Relaxed structures: CoSi2

One point defect at a time was put into CoSi2: N interstitial; B interstitial. The perfect cell has 48 atoms. Its lattice was held, and the atoms relaxed.

A neutral N interstitial in CoSi2 (Fm-3m), 48-atom cell, relaxed in PBEsol (doubtful: a reported test of magnetic order or of stability may not show what is said of it):
{"group": "Fmm2", "cell": {"a": 15.025, "b": 15.025, "c": 10.624}, "sites": [["Co", "4a", 0, 0, 0.2461], ["Co", "4a", 0, 0, 0.6087], ["Co", "8b", 0.25, 0.25, 0.2546], ["Co", "8c", 0, 0.2487, 0.7562], ["Co", "8d", 0.2487, 0, 0.7563], ["Co", "16e", 0.1209, 0.1209, 0.5034], ["Co", "16e", 0.1251, 0.1251, 0.9998], ["N", "4a", 0, 0, 0.8017], ["Si", "8c", 0, 0.1243, 0.8801], ["Si", "8c", 0, 0.1245, 0.371], ["Si", "8c", 0, 0.1257, 0.1261], ["Si", "8c", 0, 0.1447, 0.6201], ["Si", "8d", 0.1243, 0, 0.8801], ["Si", "8d", 0.1245, 0, 0.371], ["Si", "8d", 0.1257, 0, 0.1261], ["Si", "8d", 0.1447, 0, 0.6201], ["Si", "16e", 0.1254, 0.2479, 0.3794], ["Si", "16e", 0.1267, 0.249, 0.1278], ["Si", "16e", 0.248, 0.1254, 0.3794], ["Si", "16e", 0.2489, 0.1267, 0.1278]]}

A neutral N interstitial in CoSi2 (Fm-3m), 48-atom cell, relaxed in r2SCAN:
{"group": "Fmm2", "cell": {"a": 15.032, "b": 15.032, "c": 10.629}, "sites": [["Co", "4a", 0, 0, 0.2466], ["Co", "4a", 0, 0, 0.6144], ["Co", "8b", 0.25, 0.25, 0.2543], ["Co", "8c", 0, 0.2482, 0.7558], ["Co", "8d", 0.2482, 0, 0.7558], ["Co", "16e", 0.121, 0.121, 0.5027], ["Co", "16e", 0.1252, 0.1252, 0.0002], ["N", "4a", 0, 0, 0.8064], ["Si", "8c", 0, 0.1243, 0.8813], ["Si", "8c", 0, 0.1251, 0.3705], ["Si", "8c", 0, 0.1257, 0.1263], ["Si", "8c", 0, 0.145, 0.6187], ["Si", "8d", 0.1243, 0, 0.8813], ["Si", "8d", 0.1251, 0, 0.3705], ["Si", "8d", 0.1257, 0, 0.1263], ["Si", "8d", 0.145, 0, 0.6187], ["Si", "16e", 0.1255, 0.2481, 0.379], ["Si", "16e", 0.1266, 0.2491, 0.1275], ["Si", "16e", 0.2481, 0.1255, 0.379], ["Si", "16e", 0.2491, 0.1266, 0.1275]]}

A neutral B interstitial in CoSi2 (Fm-3m), 48-atom cell, relaxed in PBEsol (doubtful: a reported test of magnetic order or of stability may not show what is said of it):
{"group": "I4mm", "cell": {"a": 10.624, "c": 10.624}, "sites": [["B", "2a", 0, 0, 0.2434], ["Co", "2a", 0, 0, 0.4667], ["Co", "2a", 0, 0, 0.731], ["Co", "4b", 0, 0.5, 0.2467], ["Co", "8c", 0.2473, 0.2473, 0.2446], ["Co", "8d", 0, 0.2431, 0.4949], ["Co", "8d", 0, 0.2462, 0.9973], ["Si", "8c", 0.1231, 0.1231, 0.1228], ["Si", "8c", 0.1243, 0.1243, 0.8671], ["Si", "8c", 0.1317, 0.1317, 0.625], ["Si", "8c", 0.134, 0.134, 0.3695], ["Si", "16e", 0.1236, 0.3744, 0.8718], ["Si", "16e", 0.1238, 0.3755, 0.6196]]}

A neutral B interstitial in CoSi2 (Fm-3m), 48-atom cell, relaxed in r2SCAN:
{"group": "I4mm", "cell": {"a": 10.629, "c": 10.629}, "sites": [["B", "2a", 0, 0, 0.2425], ["Co", "2a", 0, 0, 0.4675], ["Co", "2a", 0, 0, 0.7302], ["Co", "4b", 0, 0.5, 0.2466], ["Co", "8c", 0.2472, 0.2472, 0.2447], ["Co", "8d", 0, 0.243, 0.4949], ["Co", "8d", 0, 0.2462, 0.9972], ["Si", "8c", 0.1233, 0.1233, 0.1227], ["Si", "8c", 0.1243, 0.1243, 0.8668], ["Si", "8c", 0.132, 0.132, 0.625], ["Si", "8c", 0.1344, 0.1344, 0.3701], ["Si", "16e", 0.1237, 0.3744, 0.8718], ["Si", "16e", 0.1238, 0.3754, 0.6196]]}
